Crystal record: Nb6Fe2CuNi (Fmm2)

This crystal was modelled from Zr3FeCu (C2/m) by replacing Zr by Nb, then replacing 50% of the Cu by Ni in an ordered pattern.

The geometry is from r2SCAN (VASP, 500 eV cutoff) under symmetry constraints. Values from PBEsol (Quantum ESPRESSO) and the machine-learned potential SevenNet-l3i5 follow a separate relaxation.

Computing times, on virtual CPUs of a shared Intel Xeon server
Method | k-points | One run
r2SCAN (VASP) | 7×7×7 | not given
r2SCAN (GPAW) | 7×7×7 | 12 min on 8 CPUs
PBEsol (Quantum ESPRESSO) | 7×7×7 | not given
SevenNet-l3i5 | n/a | under 1 s on 1 CPU
One run is the wall time to compute the 10-atom cell from scratch, at fixed geometry with those k-points, plus any analysis of its bands, orbitals and charges, which differs between methods.

The properties listed below are for a state with no moment on Fe or Ni. The density of states is a broadened average over interpolated bands, and can be 20% or more from the value at the Fermi level itself. The k-mesh alone can make changes of about 3% in the density of states, so its trend here is hardly resolved.

Formation energy (eV/atom): r2SCAN gives 0.192, PBEsol gives 0.086, SevenNet-l3i5 gives 0.036
Volume per atom (Å³): r2SCAN gives 15.76, PBEsol gives 15.35, SevenNet-l3i5 gives 15.80
Density of states within 0.4 eV of E_F (states/eV per atom): r2SCAN gives 1.07, PBEsol gives 1.13

It has no band gap in r2SCAN, and the states at the Fermi level are mainly Nb d and Fe d.

At 0 K, SevenNet-l3i5 finds it unstable, with imaginary vibration at the zone centre (down to 39i cm⁻¹). In r2SCAN it is unstable against its elements.

The crystal is orthorhombic (Fmm2). Its primitive cell in fractional coordinates:
a, b, c = 5.005, 5.005, 8.257 Å; α, β, γ = 116.17°, 116.17°, 62.93°
Fe 0.7484 0.2516 0
Fe 0.2484 0.7516 0
Ni 0.7344 0.2656 0.5
Cu 0.308 0.692 0.5
Nb 0.0526 0.0647 0.28
Nb 0.9353 0.9474 0.72
Nb 0.2726 0.2847 0.72
Nb 0.7153 0.7274 0.28
Nb 0.3024 0.3172 0.1196
Nb 0.6828 0.6976 0.8804